Crystal record: Sb4S5Te (C2/m)

This crystal was built from Bi4S5Te (C2/m) by replacing Bi by Sb.

r2SCAN: meta-GGA DFT (our DFT code), gave the structure
PBEsol: plane-wave DFT (our DFT code), relaxed for itself

Computing times, on virtual CPUs of a shared AMD EPYC server
Method | k-points | One run
r2SCAN (our DFT code) | 8×4×8 | 1.7 min on 2 CPUs
r2SCAN (VASP) | 8×4×8 | not given
PBEsol (our DFT code) | 8×4×8 | 94 s on 1 CPU
r2SCAN+SOC (our DFT code) | 8×4×8 | 82 s on 6 CPUs
HSE03 (our DFT code) | 8×4×8 | 58 s on 12 CPUs
HSE06 (our DFT code) | 8×4×8 | 61 s on 12 CPUs
One run is the wall time to compute the 10-atom cell from scratch, at fixed geometry with those k-points, plus any analysis of its bands, orbitals and charges, which differs between methods.

An atom moved by 1.2 Å as the cell relaxed, so its bonds may not be those that it was built with. The cell's proportions changed by 45% as it relaxed. A machine-learned potential finds that this structure, once disturbed, distorts and gains at least 20 meV per atom. The formation energy's elemental references include the S8 molecule. The density of states is a broadened average over interpolated bands, and can be 20% or more from the value at the Fermi level itself.

Formation energy (eV/atom): r2SCAN gives −0.188, PBEsol gives −0.171
Volume per atom (Å³): r2SCAN gives 34.74, PBEsol gives 32.98
Bulk modulus (GPa): PBEsol gives 18
Density of states at E_F (states/eV per atom): r2SCAN gives 0.04, PBEsol gives 0.06

It has no band gap in r2SCAN. It has none in HSE03 or HSE06 either. Local-orbital LDA in the program SIESTA has no result, as its relaxation didn't settle in 14 steps. Local-orbital PBEsol in the program CP2K has no result, as its relaxation didn't settle in 14 steps.

At 0 K, PBEsol finds it unstable, with imaginary vibration at the zone centre (down to 96i cm⁻¹).

The crystal is monoclinic (C2/m). Its primitive cell in JSON:
{"lattice_angstrom": [[0.0, 4.0027, 0.0], [-0.1595, 0.0, 8.3191], [10.3997, -2.0013, 1.7888]], "species": ["S", "S", "S", "S", "S", "Te", "Sb", "Sb", "Sb", "Sb"], "fractional": [[0.0, 0.5, 0.0], [0.2673, 0.1663, 0.5346], [0.7327, 0.8337, 0.4654], [0.3704, 0.7486, 0.7408], [0.6296, 0.2514, 0.2592], [0.0, 0.0, 0.0], [0.1731, 0.0265, 0.3463], [0.8269, 0.9735, 0.6537], [0.4857, 0.7299, 0.9713], [0.5143, 0.2701, 0.0287]]}